Monoclinic Mg2HgS2Te from first principles

This crystal was built from Cd2HgS2Te (Cm; itself made from CdS by substitution) by replacing Cd by Mg.

Method
Structure relaxed by PBEsol in the program VASP. Also run on that structure: the hybrid HSE06 (VASP). Relaxed separately: the machine-learned potential PET-MAD-S 1.6.

Computing times, on virtual CPUs of a shared Intel Xeon server
Method | k-points | One run
PBEsol (VASP) | 6×6×5 | not given
TASK (GPAW) | 6×6×5 | 10 min on 4 CPUs
CAM-B3LYP (VASP) | 4×4×3 | not given
HSE06 (VASP) | 4×4×3 | not given
PET-MAD-S 1.6 | n/a | under 1 s on 1 CPU
One run is the wall time to compute the 6-atom cell from scratch, at fixed geometry with those k-points, plus any analysis of its bands, orbitals and charges, which differs between methods.

Spin-orbit coupling is left out of the properties listed below, though the crystal holds Hg and Te. The formation energy's elemental references include the S8 molecule.

Structure
data_Mg2HgS2Te
_symmetry_space_group_name_H-M 'Cm'
_symmetry_Int_Tables_number 8
_cell_length_a 13.986
_cell_length_b 4.243
_cell_length_c 5.905
_cell_angle_alpha 90
_cell_angle_beta 114.84
_cell_angle_gamma 90
loop_
_atom_site_label
_atom_site_fract_x
_atom_site_fract_y
_atom_site_fract_z
S1 0.5055 0 0.7428
S2 0.1686 0 0.4266
Mg1 0.335 0 0.3819
Mg2 0.6522 0 0.6228
Te1 0.8288 0 0.0794
Hg1 0.01 0 0.9965

Stability
At 0 K, PBEsol finds no imaginary vibration at the zone centre.

Properties
Band gap (eV): PBEsol gives 0.99, HSE06 gives 1.94
Formation energy (eV/atom): PBEsol gives −0.825, PET-MAD-S 1.6 gives −1.015
Volume per atom (Å³): PBEsol gives 26.50, PET-MAD-S 1.6 gives 26.93
Bulk modulus (GPa): PBEsol gives 50, PET-MAD-S 1.6 gives 48

In PBEsol the gap is nearly direct; the valence edge is mainly Te p. CAM-B3LYP typically makes a semiconductor's gap 2.5 eV too wide. The hybrid CAM-B3LYP in the program VASP disagrees on the band gap, giving 4.61 eV.